Relaxed structures: Mn2ZrGe2

Films of Mn2ZrGe2 with (100) faces were cut to different thicknesses. Each has the bulk's composition, and bare surfaces. Indices refer to the conventional cell of the ordered crystal (I4/mmm). The in-plane lattice was held at the bulk's, and all atoms relaxed.

Mn2ZrGe2 (I4/mmm), spin-polarized, relaxed in PBEsol:
{"group": "I4/mmm", "cell": {"a": 3.751, "c": 10.647}, "sites": [["Ge", "4e", 0, 0, 0.3864], ["Mn", "4d", 0, 0.5, 0.25], ["Zr", "2a", 0, 0, 0]]}

The (100) surface of Mn2ZrGe2 (I4/mmm), 3.8 Å film, spin-polarized, relaxed in r2SCAN:
10
Lattice="10.9586 0 0 0 3.777 0 0 0 14.8753" pbc="T T F"
Ge 1.859 1.889 6
Ge 9.099 1.889 6
Mn 3.455 0 6.324
Mn 7.504 0 6.324
Zr 0 0 6.849
Zr 5.479 1.889 8.026
Mn 2.025 1.889 8.552
Mn 8.934 1.889 8.552
Ge 3.62 0 8.876
Ge 7.339 0 8.876

The (100) surface of Mn2ZrGe2 (I4/mmm), 3.8 Å film, spin-polarized, relaxed in PBEsol (doubtful: this method may have relaxed the cell to another structure than the given one):
10
Lattice="10.6473 0 0 0 3.7507 0 0 0 14.8753" pbc="T T F"
Ge 1.412 1.875 6.062
Ge 9.235 1.875 6.062
Mn 2.774 0 6.591
Mn 7.873 0 6.591
Zr 5.324 1.875 7.374
Zr 0 0 7.501
Mn 2.55 1.875 8.284
Mn 8.097 1.875 8.284
Ge 3.911 0 8.813
Ge 6.736 0 8.813

The (100) surface of Mn2ZrGe2 (I4/mmm), 5.6 Å film, spin-polarized, relaxed in r2SCAN:
15
Lattice="10.9586 0 0 0 3.777 0 0 0 16.7507" pbc="T T F"
Mn 2.85 0 6.226
Mn 8.108 0 6.226
Ge 1.197 1.889 6.297
Ge 9.761 1.889 6.297
Zr 5.479 1.889 6.745
Zr 0 0 8.375
Ge 4.214 0 8.375
Ge 6.745 0 8.375
Mn 2.58 1.889 8.375
Mn 8.379 1.889 8.375
Zr 5.479 1.889 10.005
Mn 2.85 0 10.525
Mn 8.108 0 10.525
Ge 1.197 1.889 10.453
Ge 9.761 1.889 10.453

The (100) surface of Mn2ZrGe2 (I4/mmm), 5.6 Å film, spin-polarized, relaxed in PBEsol:
15
Lattice="10.6473 0 0 0 3.7507 0 0 0 16.7507" pbc="T T F"
Ge 1.221 1.875 6.396
Ge 9.426 1.875 6.396
Mn 2.676 0 6.532
Mn 7.971 0 6.532
Zr 5.324 1.875 6.761
Zr 0 0 8.375
Ge 4.107 0 8.375
Ge 6.54 0 8.375
Mn 2.619 1.875 8.375
Mn 8.029 1.875 8.375
Zr 5.324 1.875 9.99
Mn 2.676 0 10.219
Mn 7.971 0 10.219
Ge 1.221 1.875 10.355
Ge 9.426 1.875 10.355

The (100) surface of Mn2ZrGe2 (I4/mmm), 7.5 Å film, spin-polarized, relaxed in r2SCAN:
20
Lattice="10.9586 0 0 0 3.777 0 0 0 18.626" pbc="T T F"
Mn 2.922 0 6.139
Mn 8.037 0 6.139
Ge 1.214 1.889 6.191
Ge 9.745 1.889 6.191
Zr 5.479 1.889 6.72
Mn 2.646 1.889 8.233
Mn 8.313 1.889 8.233
Zr 0 0 8.277
Ge 4.266 0 8.399
Ge 6.692 0 8.399
Ge 1.213 1.889 10.227
Ge 9.745 1.889 10.227
Zr 5.479 1.889 10.349
Mn 2.833 0 10.393
Mn 8.125 0 10.393
Zr 0 0 11.906
Ge 4.265 0 12.435
Ge 6.693 0 12.435
Mn 2.558 1.889 12.487
Mn 8.401 1.889 12.487

The (100) surface of Mn2ZrGe2 (I4/mmm), 7.5 Å film, spin-polarized, relaxed in PBEsol:
20
Lattice="10.6473 0 0 0 3.7507 0 0 0 18.626" pbc="T T F"
Ge 1.256 1.875 6.332
Ge 9.391 1.875 6.332
Mn 2.749 0 6.557
Mn 7.898 0 6.557
Zr 5.324 1.875 6.912
Zr 0 0 8.211
Mn 2.712 1.875 8.306
Mn 7.936 1.875 8.306
Ge 4.114 0 8.546
Ge 6.534 0 8.546
Ge 1.21 1.875 10.08
Ge 9.437 1.875 10.08
Mn 2.612 0 10.32
Mn 8.035 0 10.32
Zr 5.324 1.875 10.415
Zr 0 0 11.714
Mn 2.574 1.875 12.069
Mn 8.073 1.875 12.069
Ge 4.067 0 12.294
Ge 6.58 0 12.294
